Relaxed structures: InAlBi2

Films of InAlBi2 with (11-20) faces were cut to different thicknesses. Each has the bulk's composition, and bare surfaces. Indices refer to the conventional cell of the ordered crystal (R-3m). The in-plane lattice was held at the bulk's, and all atoms relaxed.

The (11-20) surface of InAlBi2 (R-3m), 4.3 Å film, relaxed in PBE (VASP):
8
Lattice="7.8246 0.0012 0 -2.3272 7.0134 0 0 0 15.1325" pbc="T T F"
Bi 0.669 1.752 5.829
Bi 4.828 5.263 5.829
In 2.749 3.507 6.607
Al -1.164 3.507 7.165
Al 0 0 7.967
In 3.912 0.001 8.525
Bi 5.992 1.756 9.303
Bi -0.494 5.258 9.303

The (11-20) surface of InAlBi2 (R-3m), 6.4 Å film, relaxed in PBE (VASP):
12
Lattice="7.8246 0.0012 0 -2.3272 7.0134 0 0 0 17.265" pbc="T T F"
In 3.912 0.001 5.991
Bi 1.065 1.813 6.703
Bi 4.433 5.201 6.703
Al -1.164 3.507 7.26
Al 0 0 8.633
Bi 5.158 1.382 8.633
In 2.749 3.507 8.633
Bi 0.34 5.633 8.633
Al -1.164 3.507 10.005
Bi 1.065 1.813 10.562
Bi 4.433 5.201 10.562
In 3.912 0.001 11.274

The (11-20) surface of InAlBi2 (R-3m), 8.5 Å film, relaxed in PBE (VASP):
16
Lattice="7.8246 0.0012 0 -2.3272 7.0134 0 0 0 19.3976" pbc="T T F"
In 3.912 0.001 6.054
Bi 0.785 1.541 6.626
Bi 4.712 5.473 6.626
Al -1.164 3.507 7.443
In 2.749 3.507 7.962
Bi 5.244 1.34 8.718
Bi 0.253 5.674 8.718
Al 0 0 9.016
Al -1.164 3.507 10.381
Bi 1.417 2.168 10.68
Bi 4.08 4.847 10.68
In 3.912 0.001 11.436
Al 0 0 11.954
Bi 5.876 1.966 12.772
Bi -0.378 5.048 12.772
In 2.749 3.507 13.343
